Relaxed structures: WMo5

One point defect at a time was put into WMo5: Mo vacancy (site 2 of 3); C interstitial. The perfect cell has 24 atoms. Its lattice was held, and the atoms relaxed.

WMo5 (P4/mmm), relaxed in PBEsol (Quantum ESPRESSO):
{"group": "P4/mmm", "cell": {"a": 3.135, "c": 9.407}, "sites": [["Mo", "1d", 0.5, 0.5, 0.5], ["Mo", "2g", 0, 0, 0.334], ["Mo", "2h", 0.5, 0.5, 0.1672], ["W", "1a", 0, 0, 0]]}

A neutral Mo vacancy (site 2 of 3) in WMo5 (P4/mmm), 24-atom cell, relaxed in PBEsol (Quantum ESPRESSO):
{"group": "I4mm", "cell": {"a": 6.269, "c": 18.815}, "sites": [["Mo", "2a", 0, 0, 0.333], ["Mo", "2a", 0, 0, 0.667], ["Mo", "2a", 0, 0, 0.8313], ["Mo", "4b", 0, 0.5, 0.1668], ["Mo", "4b", 0, 0.5, 0.3326], ["Mo", "8c", 0.2477, 0.2477, 0.2495], ["Mo", "8c", 0.2478, 0.2478, 0.0842], ["Mo", "8c", 0.2499, 0.2499, 0.4164], ["W", "2a", 0, 0, 0.0002], ["W", "2a", 0, 0, 0.5019], ["W", "4b", 0, 0.5, 0.0005]]}

A neutral C interstitial in WMo5 (P4/mmm), 24-atom cell, relaxed in PBEsol (Quantum ESPRESSO):
{"group": "I4/mmm", "cell": {"a": 6.269, "c": 18.815}, "sites": [["C", "2a", 0, 0, 0], ["Mo", "4d", 0, 0.5, 0.25], ["Mo", "4e", 0, 0, 0.1029], ["Mo", "4e", 0, 0, 0.2545], ["Mo", "4e", 0, 0, 0.4181], ["Mo", "8g", 0, 0.5, 0.085], ["Mo", "16m", 0.2468, 0.2468, 0.3316], ["W", "8h", 0.2449, 0.2449, 0]]}
